Tetragonal Zr5MnRh4 from first principles

Zr5MnRh4 was derived from Ti5MnRh4 (P4/mmm) by replacing Ti by Zr.

How was it computed?
The geometry is from r2SCAN (our DFT code, 500 eV cutoff) under symmetry constraints. Values from the hybrid HSE06 (our DFT code), PBEsol (our DFT code) and the machine-learned potential PET-OMat-S follow a separate relaxation.

Computing times, on virtual CPUs of a shared AMD EPYC server
Method | k-points | One run
r2SCAN (our DFT code) | 10×10×2 | 56 s on 1 CPU
r2SCAN (GPAW) | 10×10×2 | not given
PBEsol (our DFT code) | 10×10×2 | 32 s on 1 CPU
r2SCAN+rVV10 (our DFT code) | 10×10×2 | 38 s on 1 CPU
HSE06 (our DFT code) | 10×10×2 | 50 s on 6 CPUs
PET-OMat-S | n/a | 1.6 s on 1 CPU
One run is the wall time to compute the 10-atom cell from scratch, at fixed geometry with those k-points, plus any analysis of its bands, orbitals and charges, which differs between methods.

The properties listed below are for a state with no moment on Mn. The formation energy's elemental references include antiferromagnetic fcc Mn. HSE06 tends to make a metal's bands too wide and its moments too large, so a GGA is often nearer to measurement. The density of states is a broadened average over interpolated bands, and can be 20% or more from the value at the Fermi level itself.

What does the calculation predict?
Property | r2SCAN | HSE06 | PBEsol | PET-OMat-S
Formation energy (eV/atom) | −0.658 | −0.655 | −0.645 | −0.656
Volume per atom (Å³) | 17.32 | 17.20 | 16.87 | 17.48
Bulk modulus (GPa) | n/a | n/a | 179 | 160
Density of states at E_F (states/eV per atom) | 0.73 | 0.52 | 0.77 | n/a
Highest phonon at Γ (cm⁻¹) | n/a | n/a | 246 | 241

It has no band gap in r2SCAN, and the states at the Fermi level are mainly Zr d and Rh d. It has none in HSE06 either. With 13×13×3 k-points in place of 10×10×2, r2SCAN gives a density of states at E_F of 0.82 states/eV per atom.

What is known of its stability?
At 0 K, PBEsol finds no imaginary vibration at the zone centre.

Where are the atoms?
The crystal is tetragonal (P4/mmm). Its primitive cell in extended XYZ format, in Å:
10
Lattice="3.252 0 0 0 3.252 0 0 0 16.3736" pbc="T T T"
Zr 0 0 0
Zr 0 0 3.322
Zr 0 0 13.051
Zr 0 0 6.652
Zr 0 0 9.721
Mn 1.626 1.626 8.187
Rh 1.626 1.626 1.697
Rh 1.626 1.626 14.677
Rh 1.626 1.626 4.944
Rh 1.626 1.626 11.429